Relaxed structures: VCoSi

In VCoSi, every Co atom was replaced by Ni, Ru or Pt. Each began in the structure of VCoSi, and the atoms and the lattice relaxed within its symmetry.

VPtSi (F-43m), held on the lattice of VCoSi, spin-polarized, relaxed in PBEsol (VASP):
{"group": "F-43m", "cell": {"a": 5.362}, "sites": [["Pt", "4a", 0, 0, 0], ["Si", "4c", 0.25, 0.25, 0.25], ["V", "4d", 0.25, 0.25, 0.75]]}
